Relaxed structures: Ni7Cu2

One point defect at a time was put into Ni7Cu2: Ni vacancy (next to 6 Cu and 6 Ni); Cu vacancy; Ni-on-Cu antisite. The perfect cell has 27 atoms. Its lattice was held, and the atoms relaxed.

Ni7Cu2 (P-31m), spin-polarized, relaxed in r2SCAN:
{"group": "P-31m", "cell": {"a": 4.282, "c": 6.069}, "sites": [["Cu", "2c", "1/3", "2/3", 0], ["Ni", "1a", 0, 0, 0], ["Ni", "6k", 0, 0.3296, 0.3359]]}

A neutral Ni vacancy (next to 6 Cu and 6 Ni) in Ni7Cu2 (P-31m), 27-atom cell, spin-polarized, relaxed in r2SCAN:
{"group": "R-3m", "cell": {"a": 7.416, "c": 18.207}, "sites": [["Cu", "18f", 0, 0.3284, 0], ["Ni", "6c", 0, 0, 0.334], ["Ni", "18h", 0.1098, 0.2197, 0.8873], ["Ni", "18h", 0.1101, 0.2202, 0.2222], ["Ni", "18h", 0.1108, 0.2217, 0.5547]]}

A neutral Ni vacancy (next to 6 Cu and 6 Ni) in Ni7Cu2 (P-31m), 27-atom cell, spin-polarized, relaxed in PBEsol:
{"group": "R-3m", "cell": {"a": 7.383, "c": 18.116}, "sites": [["Cu", "18f", 0, 0.3285, 0], ["Ni", "6c", 0, 0, 0.3339], ["Ni", "18h", 0.1099, 0.2198, 0.8876], ["Ni", "18h", 0.1104, 0.2209, 0.2223], ["Ni", "18h", 0.1111, 0.2222, 0.5549]]}

A neutral Cu vacancy in Ni7Cu2 (P-31m), 27-atom cell, spin-polarized, relaxed in r2SCAN:
{"group": "R32", "cell": {"a": 7.416, "c": 18.207}, "sites": [["Cu", "6c", 0, 0, 0.1664], ["Cu", "9e", 0, 0.328, 0.5], ["Ni", "9e", 0, 0.6711, 0.5], ["Ni", "18f", 0.108, 0.8872, 0.3889], ["Ni", "18f", 0.1082, 0.556, 0.7214], ["Ni", "18f", 0.1098, 0.5561, 0.3882]]}

A neutral Cu vacancy in Ni7Cu2 (P-31m), 27-atom cell, spin-polarized, relaxed in PBEsol:
{"group": "R32", "cell": {"a": 7.383, "c": 18.116}, "sites": [["Cu", "6c", 0, 0, 0.3335], ["Cu", "9d", 0, 0.3272, 0], ["Ni", "9d", 0, 0.6704, 0], ["Ni", "18f", 0.1083, 0.8878, 0.889], ["Ni", "18f", 0.1091, 0.5558, 0.2217], ["Ni", "18f", 0.11, 0.5558, 0.8884]]}

A neutral Ni-on-Cu antisite in Ni7Cu2 (P-31m), 27-atom cell, spin-polarized, relaxed in r2SCAN:
{"group": "R32", "cell": {"a": 7.416, "c": 18.207}, "sites": [["Cu", "6c", 0, 0, 0.1668], ["Cu", "9e", 0, 0.3343, 0.5], ["Ni", "3b", 0, 0, 0.5], ["Ni", "9e", 0, 0.6688, 0.5], ["Ni", "18f", 0.1093, 0.8857, 0.7212], ["Ni", "18f", 0.1095, 0.8878, 0.3887], ["Ni", "18f", 0.1097, 0.8868, 0.0547]]}

A neutral Ni-on-Cu antisite in Ni7Cu2 (P-31m), 27-atom cell, spin-polarized, relaxed in PBEsol:
{"group": "R32", "cell": {"a": 7.383, "c": 18.116}, "sites": [["Cu", "6c", 0, 0, 0.3333], ["Cu", "9d", 0, 0.3341, 0], ["Ni", "3a", 0, 0, 0], ["Ni", "9d", 0, 0.6689, 0], ["Ni", "18f", 0.1101, 0.8874, 0.5548], ["Ni", "18f", 0.1102, 0.887, 0.2213], ["Ni", "18f", 0.1104, 0.8884, 0.8887]]}
